Relaxed structures: SrRu2O6

In SrRu2O6, one O atom in 18 was replaced by F, Cl or Se. All runs used one cell of 27 atoms, in which the atoms and the lattice relaxed.

SrRu2O6 (P-31m), relaxed in r2SCAN+D3(BJ):
{"group": "P-31m", "cell": {"a": 5.251, "c": 5.066}, "sites": [["O", "6k", 0, 0.3847, 0.2981], ["Ru", "2d", "1/3", "2/3", 0.5], ["Sr", "1a", 0, 0, 0]]}

F substituting for O in SrRu2O6 (P-31m), 1 in 18, spin-polarized, relaxed in r2SCAN:
27
Lattice="5.241 0 5.3241 -2.6161 4.4857 5.319 -2.6161 -4.4857 5.319" pbc="T T T"
O -1.624 -2.824 3.676
O 3.272 0 3.725
O -1.624 2.824 3.676
Sr -0.015 0 5.311
O 1.617 -2.816 6.911
O -3.23 0 6.866
O 1.894 0 6.947
O 1.617 2.816 6.911
O -0.957 -1.651 6.967
O -0.957 1.651 6.967
Ru 0.052 -2.911 8.049
Ru -2.612 -1.484 7.975
Ru 2.642 -1.488 7.959
Ru -2.612 1.484 7.975
Ru 2.642 1.488 7.959
Ru 0.052 2.911 8.049
O -1.615 -2.817 9.002
O 3.287 0 9.042
O -1.615 2.817 9.002
O 0.973 -1.676 9.083
O -1.985 0 9.089
O 0.973 1.676 9.083
Sr -0.005 0 10.676
O 1.656 -2.803 12.248
F -3.328 0 12.155
O 1.656 2.803 12.248
Sr -0.031 0 15.917

F substituting for O in SrRu2O6 (P-31m), 1 in 18, spin-polarized, relaxed in PBEsol (doubtful):
27
Lattice="5.2854 0 5.0862 -2.627 4.5428 5.0703 -2.627 -4.5428 5.0703" pbc="T T T"
O 3.247 0 3.459
O -1.629 -2.814 3.552
O -1.629 2.814 3.552
Sr 0.028 0 5.107
Sr 5.173 0 5.059
O 1.619 -2.76 6.567
O -0.969 -1.723 6.622
O -3.21 0 6.603
O 2.096 0 6.558
O -0.969 1.723 6.622
O 1.619 2.76 6.567
Ru -2.615 -1.513 7.638
Ru 2.678 -1.514 7.611
Ru -2.615 1.513 7.638
Ru 2.678 1.514 7.611
Ru 0.044 -2.953 7.666
Ru 0.044 2.953 7.666
O -1.63 -2.807 8.635
O 3.298 0 8.607
O -1.63 2.807 8.635
O 1.05 -1.729 8.66
O -1.99 0 8.65
O 1.05 1.729 8.66
Sr 0.034 0 10.217
F -3.399 0 11.57
O 1.659 -2.753 11.651
O 1.659 2.753 11.651

F substituting for O in SrRu2O6 (P-31m), 1 in 18, spin-polarized, relaxed in r2SCAN+D3(BJ):
27
Lattice="5.2335 0 5.2838 -2.6138 4.4781 5.2801 -2.6138 -4.4781 5.2801" pbc="T T T"
O -1.622 -2.819 3.656
O 3.267 0 3.706
O -1.622 2.819 3.656
Sr -0.018 0 5.27
O -3.226 0 6.807
O 1.613 -2.811 6.851
O -0.957 -1.649 6.909
O 1.888 0 6.889
O -0.957 1.649 6.909
O 1.613 2.811 6.851
Ru -2.609 -1.482 7.916
Ru 2.636 -1.485 7.899
Ru -2.609 1.482 7.916
Ru 2.636 1.485 7.899
Ru 0.051 -2.907 7.99
Ru 0.051 2.907 7.99
O -1.615 -2.813 8.943
O -1.615 2.813 8.943
O 0.972 -1.674 9.025
O -1.985 0 9.031
O 3.28 0 8.983
O 0.972 1.674 9.025
Sr -0.006 0 10.595
F -3.323 0 12.058
O 1.651 -2.799 12.151
O 1.651 2.799 12.151
Sr -0.032 0 15.8

Cl substituting for O in SrRu2O6 (P-31m), 1 in 18, spin-polarized, relaxed in r2SCAN:
27
Lattice="5.39 0 5.5527 -2.4595 4.5512 5.2997 -2.4595 -4.5512 5.2997" pbc="T T T"
O -1.584 -2.88 3.69
O -1.584 2.88 3.69
O 3.203 0 3.752
Sr 0.236 0 5.361
Sr 4.896 0 5.412
O -3.027 0 6.884
O 1.922 -2.775 7.081
O -0.685 -1.562 7.072
O 2.263 0 7.095
O -0.685 1.562 7.072
O 1.922 2.775 7.081
Ru -2.385 -1.466 8.006
Ru -2.385 1.466 8.006
Ru 0.279 -2.882 8.12
Ru 0.279 2.882 8.12
Ru 2.907 -1.497 8.206
Ru 2.907 1.497 8.206
O -1.406 -2.801 9.038
O -1.406 2.801 9.038
O -1.742 0 9.104
O 1.229 -1.706 9.271
O 3.544 0 9.307
O 1.229 1.706 9.271
Sr 0.305 0 10.844
Cl -2.885 0 11.791
O 2.082 -2.832 12.505
O 2.082 2.832 12.505

Cl substituting for O in SrRu2O6 (P-31m), 1 in 18, spin-polarized, relaxed in PBEsol (doubtful):
27
Lattice="5.4506 0 5.3444 -2.4516 4.5958 5.0664 -2.4516 -4.5958 5.0664" pbc="T T T"
O -1.568 -2.861 3.571
O 3.216 0 3.552
O -1.568 2.861 3.571
Sr 0.335 0 5.201
Sr 4.897 0 5.238
O -2.975 0 6.645
O -0.668 -1.654 6.743
O -0.668 1.654 6.743
O 1.942 -2.735 6.771
O 2.45 0 6.762
O 1.942 2.735 6.771
Ru -2.363 -1.502 7.694
Ru -2.363 1.502 7.694
Ru 0.301 -2.939 7.764
Ru 0.301 2.939 7.764
Ru 2.965 -1.522 7.884
Ru 2.965 1.522 7.884
O -1.395 -2.797 8.696
O -1.727 0 8.682
O -1.395 2.797 8.696
O 1.308 -1.773 8.878
O 3.551 0 8.891
O 1.308 1.773 8.878
Sr 0.419 0 10.427
Cl -2.899 0 11.262
O 2.127 -2.763 11.944
O 2.127 2.763 11.944

Cl substituting for O in SrRu2O6 (P-31m), 1 in 18, spin-polarized, relaxed in r2SCAN+D3(BJ):
27
Lattice="5.379 0 5.5151 -2.4553 4.5417 5.2647 -2.4553 -4.5417 5.2647" pbc="T T T"
O -1.576 -2.888 3.667
O -1.576 2.888 3.667
O 3.172 0 3.76
Sr 0.252 0 5.324
Sr 4.893 0 5.369
O -3.016 0 6.816
O 1.915 -2.776 7.031
O -0.672 -1.565 7.018
O -0.672 1.565 7.018
O 1.915 2.776 7.031
O 2.222 0 7.078
Ru -2.382 -1.464 7.943
Ru -2.382 1.464 7.943
Ru 0.278 -2.879 8.066
Ru 0.278 2.879 8.066
Ru 2.904 -1.492 8.157
Ru 2.904 1.492 8.157
O -1.407 -2.794 8.981
O -1.727 0 9.036
O -1.407 2.794 8.981
O 1.215 -1.722 9.226
O 1.215 1.722 9.226
O 3.544 0 9.257
Sr 0.299 0 10.764
Cl -2.878 0 11.696
O 2.078 -2.824 12.408
O 2.078 2.824 12.408

Cl substituting for O in SrRu2O6 (P-31m), 1 in 18, spin-polarized, relaxed in PBE0:
27
Lattice="5.3633 0 5.6064 -2.4438 4.5147 5.3475 -2.4438 -4.5147 5.3475" pbc="T T T"
O -1.557 -2.868 3.702
O -1.557 2.868 3.702
O 3.185 0 3.815
Sr 0.182 0 5.399
Sr 4.914 0 5.441
O -2.988 0 6.951
O 1.907 -2.771 7.182
O -0.649 -1.564 7.156
O 2.21 0 7.224
O -0.649 1.564 7.156
O 1.907 2.771 7.182
Ru -2.374 -1.464 8.071
Ru -2.374 1.464 8.071
Ru 0.28 -2.858 8.212
Ru 0.28 2.858 8.212
Ru 2.903 -1.478 8.268
Ru 2.903 1.478 8.268
O -1.4 -2.795 9.114
O -1.4 2.795 9.114
O -1.732 0 9.156
O 1.187 -1.716 9.353
O 3.544 0 9.357
O 1.187 1.716 9.353
Sr 0.307 0 10.951
Cl -2.849 0 11.91
O 2.091 -2.802 12.604
O 2.091 2.802 12.604

Cl substituting for O in SrRu2O6 (P-31m), 1 in 18, spin-polarized, relaxed in HSE06:
27
Lattice="5.3644 0 5.6069 -2.4435 4.5158 5.3473 -2.4435 -4.5158 5.3473" pbc="T T T"
O -1.557 -2.868 3.701
O -1.557 2.868 3.701
O 3.186 0 3.814
Sr 0.184 0 5.4
Sr 4.913 0 5.443
O -2.987 0 6.951
O 1.908 -2.771 7.181
O -0.649 -1.565 7.157
O 2.212 0 7.224
O -0.649 1.565 7.157
O 1.908 2.771 7.181
Ru -2.374 -1.464 8.071
Ru -2.374 1.464 8.071
Ru 0.281 -2.859 8.211
Ru 0.281 2.859 8.211
Ru 2.904 -1.478 8.268
Ru 2.904 1.478 8.268
O -1.399 -2.795 9.113
O -1.399 2.795 9.113
O -1.732 0 9.157
O 1.19 -1.715 9.352
O 3.544 0 9.358
O 1.19 1.715 9.352
Sr 0.31 0 10.951
Cl -2.849 0 11.912
O 2.091 -2.802 12.605
O 2.091 2.802 12.605

Se substituting for O in SrRu2O6 (P-31m), 1 in 18, relaxed in r2SCAN:
27
Lattice="5.5228 0 5.4422 -2.3886 4.6328 5.0627 -2.3886 -4.6328 5.0627" pbc="T T T"
O -1.517 -2.879 3.582
O 3.146 0 3.624
O -1.517 2.879 3.582
Sr 0.407 0 5.138
Sr 4.867 0 5.258
O -2.908 0 6.647
O -0.573 -1.628 6.765
O -0.573 1.628 6.765
O 2.091 -2.756 6.873
O 2.533 0 6.898
O 2.091 2.756 6.873
Ru 0.379 -2.979 7.733
Ru -2.271 -1.5 7.68
Ru -2.271 1.5 7.68
Ru 0.379 2.979 7.733
Ru 3.065 -1.53 7.995
Ru 3.065 1.53 7.995
O -1.271 -2.774 8.716
O -1.653 0 8.72
O -1.271 2.774 8.716
O 1.446 -1.842 8.987
O 1.446 1.842 8.987
O 3.627 0 9.051
Sr 0.588 0 10.438
Se -2.719 0 11.21
O 2.315 -2.834 12.088
O 2.315 2.834 12.088

Se substituting for O in SrRu2O6 (P-31m), 1 in 18, relaxed in PBEsol:
27
Lattice="5.5089 0 5.3831 -2.3935 4.6176 5.0189 -2.3935 -4.6176 5.0189" pbc="T T T"
O -1.526 -2.869 3.559
O 3.178 0 3.561
O -1.526 2.869 3.559
Sr 0.388 0 5.105
Sr 4.851 0 5.226
O -2.919 0 6.594
O -0.587 -1.62 6.7
O -0.587 1.62 6.7
O 2.074 -2.742 6.792
O 2.525 0 6.814
O 2.074 2.742 6.792
Ru -2.281 -1.497 7.625
Ru -2.281 1.497 7.625
Ru 0.368 -2.966 7.663
Ru 0.368 2.966 7.663
Ru 3.053 -1.525 7.914
Ru 3.053 1.525 7.914
O -1.285 -2.781 8.638
O -1.285 2.781 8.638
O -1.667 0 8.668
O 1.423 -1.811 8.89
O 1.423 1.811 8.89
O 3.633 0 8.952
Sr 0.569 0 10.362
Se -2.734 0 11.093
O 2.294 -2.814 11.957
O 2.294 2.814 11.957

Se substituting for O in SrRu2O6 (P-31m), 1 in 18, relaxed in r2SCAN+D3(BJ):
27
Lattice="5.521 0 5.3712 -2.3832 4.6218 4.992 -2.3832 -4.6218 4.992" pbc="T T T"
O -1.505 -2.872 3.558
O 3.12 0 3.574
O -1.505 2.872 3.558
Sr 0.447 0 5.051
Sr 4.852 0 5.164
O -0.57 -1.616 6.65
O -2.917 0 6.553
O -0.57 1.616 6.65
O 2.102 -2.751 6.759
O 2.519 0 6.815
O 2.102 2.751 6.759
Ru 0.385 -2.969 7.599
Ru -2.265 -1.496 7.57
Ru -2.265 1.496 7.57
Ru 0.385 2.969 7.599
Ru 3.064 -1.531 7.898
Ru 3.064 1.531 7.898
O -1.252 -2.749 8.61
O -1.639 0 8.631
O -1.252 2.749 8.61
O 1.457 -1.882 8.898
O 1.457 1.882 8.898
O 3.598 0 8.965
Sr 0.594 0 10.262
Se -2.728 0 11.028
O 2.326 -2.842 11.932
O 2.326 2.842 11.932
